Relaxed structures: AuSeH

In AuSeH, every Au atom was replaced by Sc, In or Sb. Each began in the structure of AuSeH, and the atoms and the lattice relaxed within its symmetry.

AuSeH (P-1), relaxed in rVV10 (our DFT code):
{"group": "P-1", "cell": {"a": 3.773, "b": 6.37, "c": 6.385, "alpha": 62.1, "beta": 89.68, "gamma": 73.06}, "sites": [["Au", "1a", 0, 0, 0], ["Au", "1f", 0.5, 0, 0.5], ["H", "2i", 0.0517, 0.4409, 0.4973], ["Se", "2i", 0.3791, 0.2457, 0.0601]]}

AuSeH (P-1), relaxed in r2SCAN+rVV10 (our DFT code):
{"group": "P-1", "cell": {"a": 3.664, "b": 6.12, "c": 6.453, "alpha": 65.7, "beta": 74.2, "gamma": 89.03}, "sites": [["Au", "1a", 0, 0, 0], ["Au", "1e", 0.5, 0.5, 0], ["H", "2i", 0.0531, 0.4964, 0.4431], ["Se", "2i", 0.3857, 0.07, 0.2353]]}

AuSeH (P-1), relaxed in LDA (SIESTA) (doubtful: it relaxed to a cell whose proportions differ from the given one's by over 8%):
{"group": "P-1", "cell": {"a": 3.715, "b": 5.759, "c": 6.137, "alpha": 63.85, "beta": 72.93, "gamma": 85.37}, "sites": [["Au", "1a", 0, 0, 0], ["Au", "1e", 0.5, 0.5, 0], ["H", "2i", 0.0528, 0.5081, 0.4284], ["Se", "2i", 0.3653, 0.0373, 0.2737]]}

InSeH (P-1), unstable to distortion according to a learned potential, relaxed in rVV10 (our DFT code):
{"group": "P-1", "cell": {"a": 3.939, "b": 5.909, "c": 6.44, "alpha": 88.42, "beta": 73.15, "gamma": 87.18}, "sites": [["H", "2i", 0.0024, 0.436, 0.4988], ["In", "1a", 0, 0, 0], ["In", "1e", 0.5, 0.5, 0], ["Se", "2i", 0.3539, 0.9959, 0.3027]]}

SbSeH (P-1), unstable to distortion according to a learned potential, relaxed in rVV10 (our DFT code):
{"group": "P-1", "cell": {"a": 3.814, "b": 5.501, "c": 7.024, "alpha": 72.75, "beta": 81.46, "gamma": 88.2}, "sites": [["H", "2i", 0.0482, 0.5627, 0.4884], ["Sb", "1a", 0, 0, 0], ["Sb", "1e", 0.5, 0.5, 0], ["Se", "2i", 0.4101, 0.0233, 0.3158]]}

SbSeH (P-1), unstable to distortion according to a learned potential, relaxed in r2SCAN+rVV10 (our DFT code):
{"group": "P-1", "cell": {"a": 3.672, "b": 5.488, "c": 6.931, "alpha": 72.56, "beta": 82.18, "gamma": 86.46}, "sites": [["H", "2i", 0.0472, 0.5607, 0.4946], ["Sb", "1a", 0, 0, 0], ["Sb", "1e", 0.5, 0.5, 0], ["Se", "2i", 0.4111, 0.0273, 0.3085]]}

InSeH (P-1), held on the lattice of AuSeH, relaxed in rVV10 (our DFT code):
{"group": "P-1", "cell": {"a": 3.774, "b": 6.371, "c": 6.385, "alpha": 62.09, "beta": 89.68, "gamma": 73.06}, "sites": [["H", "2i", 0.0652, 0.4857, 0.5537], ["In", "1a", 0, 0, 0], ["In", "1f", 0.5, 0, 0.5], ["Se", "2i", 0.3511, 0.3363, 0.9451]]}

InSeH (P-1), held on the lattice of AuSeH, relaxed in r2SCAN+rVV10 (our DFT code):
{"group": "P-1", "cell": {"a": 3.665, "b": 6.126, "c": 6.456, "alpha": 65.51, "beta": 74.21, "gamma": 88.99}, "sites": [["H", "2i", 0.0658, 0.5554, 0.4828], ["In", "1a", 0, 0, 0], ["In", "1e", 0.5, 0.5, 0], ["Se", "2i", 0.3612, 0.9579, 0.315]]}

InSeH (P-1), held on the lattice of AuSeH, relaxed in LDA (SIESTA) (doubtful: it relaxed to a cell whose proportions differ from the given one's by over 8%):
{"group": "P-1", "cell": {"a": 3.716, "b": 5.763, "c": 6.136, "alpha": 63.71, "beta": 72.96, "gamma": 85.22}, "sites": [["H", "2i", 0.09, 0.5546, 0.4796], ["In", "1a", 0, 0, 0], ["In", "1e", 0.5, 0.5, 0], ["Se", "2i", 0.3643, 0.8922, 0.3556]]}
